Trigonal GaAl3BAs5 from first principles

GaAl3BAs5 was modelled from InAl3BAs5 (R3m; itself made from AlAs by substitution) by replacing In by Ga.

Method
Structure relaxed by r2SCAN in our DFT code. Also run on that structure: G0W0@r2SCAN (VASP). Relaxed separately: PBEsol (our DFT code).

Computing times, on virtual CPUs of a shared Intel Xeon server
Method | k-points | One run
r2SCAN (our DFT code) | 9×9×9 | 5 min on 2 CPUs
r2SCAN (VASP) | 9×9×9 | not given
PBEsol (our DFT code) | 9×9×9 | 3 min on 2 CPUs
MGGAC (VASP) | 9×9×9 | not given
PBE0 (our DFT code) | 5×5×5 | 2.3 min on 4 CPUs
HSE06 (our DFT code) | 5×5×5 | 2.4 min on 4 CPUs
G0W0@r2SCAN (VASP) | 4×4×4 | not given
evGW@r2SCAN (VASP) | 3×3×3 | not given
One run is the wall time to compute the 10-atom cell from scratch, at fixed geometry with those k-points, plus any analysis of its bands, orbitals and charges, which differs between methods.

The G0W0@r2SCAN gap is rough, as its basis and k-mesh aren't fully converged.

Structure
data_GaAl3BAs5
_symmetry_space_group_name_H-M 'R3m'
_symmetry_Int_Tables_number 160
_cell_length_a 3.9
_cell_length_b 3.9
_cell_length_c 48.095
_cell_angle_alpha 90
_cell_angle_beta 90
_cell_angle_gamma 120
loop_
_atom_site_label
_atom_site_fract_x
_atom_site_fract_y
_atom_site_fract_z
B1 0 0 0.7984
Al1 0 0 0.0011
Al2 0 0 0.4036
Al3 0 0 0.1966
As1 0 0 0.3527
As2 0 0 0.7552
As3 0 0 0.1453
As4 0 0 0.548
As5 0 0 0.9503
Ga1 0 0 0.5987

Stability
At 0 K, the machine-learned potential PET-OMat-S finds no imaginary vibration in a supercell of 40 atoms.

Properties
Band gap (eV): r2SCAN gives 0.53, G0W0@r2SCAN gives 1.10, PBEsol gives 0.24
Formation energy (eV/atom): r2SCAN gives −0.353, PBEsol gives −0.194
Volume per atom (Å³): r2SCAN gives 21.11, PBEsol gives 20.99
Harmonic-mean electron mass (m_e): r2SCAN gives 0.108

In r2SCAN the gap is direct; the valence edge is mainly As p; the conduction edge is mainly B s and As s. evGW@r2SCAN tends to overestimate gaps. The self-consistent evGW@r2SCAN in the program VASP gives a band gap of 1.25 eV. PBE0 typically makes a semiconductor's gap 0.5 eV too wide. The hybrid PBE0 in our DFT code disagrees on the band gap, giving 1.63 eV.